Relaxed structures: Cu2CdGeSe4

In Cu2CdGeSe4, one Ge atom in 5 was replaced by Cr or As. All runs used one cell of 40 atoms, in which the atoms and the lattice relaxed.

Cr substituting for Ge in Cu2CdGeSe4 (I-42m), 1 in 5, spin-polarized, relaxed in r2SCAN:
{"group": "I-4", "cell": {"a": 12.888, "c": 11.079}, "sites": [["Cd", "2a", 0, 0, 0], ["Cd", "8g", 0.0988, 0.2977, 0.497], ["Cr", "2b", 0, 0, 0.5], ["Cu", "2c", 0, 0.5, 0.25], ["Cu", "2d", 0, 0.5, 0.75], ["Cu", "8g", 0.097, 0.7995, 0.2502], ["Cu", "8g", 0.1027, 0.8004, 0.7512], ["Ge", "8g", 0.1003, 0.3001, 0.9991], ["Se", "8g", 0.0383, 0.6534, 0.1343], ["Se", "8g", 0.0463, 0.1362, 0.365], ["Se", "8g", 0.0538, 0.1616, 0.864], ["Se", "8g", 0.0612, 0.6469, 0.6355], ["Se", "8g", 0.2395, 0.2556, 0.1342]]}

Cr substituting for Ge in Cu2CdGeSe4 (I-42m), 1 in 5, spin-polarized, relaxed in PBEsol:
{"group": "I-4", "cell": {"a": 12.782, "c": 10.998}, "sites": [["Cd", "2a", 0, 0, 0], ["Cd", "8g", 0.0994, 0.2981, 0.4973], ["Cr", "2b", 0, 0, 0.5], ["Cu", "2c", 0, 0.5, 0.25], ["Cu", "2d", 0, 0.5, 0.75], ["Cu", "8g", 0.097, 0.8003, 0.2512], ["Cu", "8g", 0.1025, 0.8006, 0.7503], ["Ge", "8g", 0.0999, 0.2998, 0.9991], ["Se", "8g", 0.0397, 0.6536, 0.1368], ["Se", "8g", 0.046, 0.135, 0.3667], ["Se", "8g", 0.053, 0.1601, 0.8617], ["Se", "8g", 0.06, 0.6473, 0.6369], ["Se", "8g", 0.2403, 0.255, 0.1362]]}

Cr substituting for Ge in Cu2CdGeSe4 (I-42m), 1 in 5, spin-polarized, relaxed in r2SCAN+rVV10:
{"group": "I-4", "cell": {"a": 12.835, "c": 11.007}, "sites": [["Cd", "2a", 0, 0, 0], ["Cd", "8g", 0.0987, 0.2977, 0.4969], ["Cr", "2b", 0, 0, 0.5], ["Cu", "2c", 0, 0.5, 0.25], ["Cu", "2d", 0, 0.5, 0.75], ["Cu", "8g", 0.0969, 0.7995, 0.25], ["Cu", "8g", 0.1027, 0.8002, 0.7515], ["Ge", "8g", 0.1003, 0.3001, 0.999], ["Se", "8g", 0.0384, 0.6533, 0.1346], ["Se", "8g", 0.0464, 0.1361, 0.3647], ["Se", "8g", 0.0537, 0.1615, 0.8636], ["Se", "8g", 0.061, 0.6469, 0.6358], ["Se", "8g", 0.2398, 0.2557, 0.1344]]}

Cr substituting for Ge in Cu2CdGeSe4 (I-42m), 1 in 5, spin-polarized, relaxed in HSE06:
{"group": "I-4", "cell": {"a": 12.938, "c": 11.145}, "sites": [["Cd", "2a", 0, 0, 0], ["Cd", "8g", 0.099, 0.2982, 0.4976], ["Cr", "2b", 0, 0, 0.5], ["Cu", "2c", 0, 0.5, 0.25], ["Cu", "2d", 0, 0.5, 0.75], ["Cu", "8g", 0.0976, 0.7994, 0.2497], ["Cu", "8g", 0.1024, 0.8002, 0.7513], ["Ge", "8g", 0.1002, 0.3001, 0.9992], ["Se", "8g", 0.0373, 0.6537, 0.1318], ["Se", "8g", 0.046, 0.136, 0.367], ["Se", "8g", 0.0541, 0.1625, 0.8667], ["Se", "8g", 0.0622, 0.6465, 0.6329], ["Se", "8g", 0.2384, 0.2557, 0.1316]]}

Cr substituting for Ge in Cu2CdGeSe4 (I-42m), 1 in 5, spin-polarized, relaxed in r2SCAN0:
{"group": "I-4", "cell": {"a": 12.874, "c": 11.068}, "sites": [["Cd", "2a", 0, 0, 0], ["Cd", "8g", 0.0988, 0.2983, 0.4975], ["Cr", "2b", 0, 0, 0.5], ["Cu", "2c", 0, 0.5, 0.25], ["Cu", "2d", 0, 0.5, 0.75], ["Cu", "8g", 0.0976, 0.7991, 0.2493], ["Cu", "8g", 0.1025, 0.8, 0.7518], ["Ge", "8g", 0.1004, 0.3002, 0.9992], ["Se", "8g", 0.0368, 0.6537, 0.1313], ["Se", "8g", 0.0462, 0.1365, 0.3661], ["Se", "8g", 0.0543, 0.163, 0.8673], ["Se", "8g", 0.0625, 0.6464, 0.6326], ["Se", "8g", 0.2383, 0.2559, 0.131]]}

As substituting for Ge in Cu2CdGeSe4 (I-42m), 1 in 5, spin-polarized, relaxed in r2SCAN:
{"group": "I-4", "cell": {"a": 12.923, "c": 11.147}, "sites": [["As", "2b", 0, 0, 0.5], ["Cd", "2a", 0, 0, 0], ["Cd", "8g", 0.0983, 0.2987, 0.4978], ["Cu", "2c", 0, 0.5, 0.25], ["Cu", "2d", 0, 0.5, 0.75], ["Cu", "8g", 0.0996, 0.7986, 0.2468], ["Cu", "8g", 0.1015, 0.7981, 0.7537], ["Ge", "8g", 0.101, 0.3007, 0.9997], ["Se", "8g", 0.0378, 0.6525, 0.1335], ["Se", "8g", 0.0482, 0.1424, 0.3556], ["Se", "8g", 0.054, 0.1622, 0.8659], ["Se", "8g", 0.0611, 0.6464, 0.6357], ["Se", "8g", 0.2406, 0.2556, 0.1334]]}

As substituting for Ge in Cu2CdGeSe4 (I-42m), 1 in 5, spin-polarized, relaxed in PBEsol:
{"group": "I-4", "cell": {"a": 12.828, "c": 11.072}, "sites": [["As", "2b", 0, 0, 0.5], ["Cd", "2a", 0, 0, 0], ["Cd", "8g", 0.0985, 0.2987, 0.498], ["Cu", "2c", 0, 0.5, 0.25], ["Cu", "2d", 0, 0.5, 0.75], ["Cu", "8g", 0.1, 0.7989, 0.2471], ["Cu", "8g", 0.101, 0.798, 0.753], ["Ge", "8g", 0.1008, 0.3006, 0.9999], ["Se", "8g", 0.0393, 0.6522, 0.1356], ["Se", "8g", 0.0483, 0.143, 0.3548], ["Se", "8g", 0.0535, 0.1608, 0.864], ["Se", "8g", 0.0598, 0.6467, 0.6373], ["Se", "8g", 0.2416, 0.2548, 0.1355]]}

As substituting for Ge in Cu2CdGeSe4 (I-42m), 1 in 5, spin-polarized, relaxed in r2SCAN+rVV10:
{"group": "I-4", "cell": {"a": 12.866, "c": 11.078}, "sites": [["As", "2b", 0, 0, 0.5], ["Cd", "2a", 0, 0, 0], ["Cd", "8g", 0.0982, 0.2985, 0.4977], ["Cu", "2c", 0, 0.5, 0.25], ["Cu", "2d", 0, 0.5, 0.75], ["Cu", "8g", 0.0998, 0.7986, 0.2466], ["Cu", "8g", 0.1014, 0.7978, 0.7538], ["Ge", "8g", 0.1009, 0.3008, 0.9997], ["Se", "8g", 0.038, 0.6524, 0.1338], ["Se", "8g", 0.0482, 0.1423, 0.3551], ["Se", "8g", 0.054, 0.1621, 0.8656], ["Se", "8g", 0.0609, 0.6464, 0.636], ["Se", "8g", 0.2408, 0.2556, 0.1337]]}
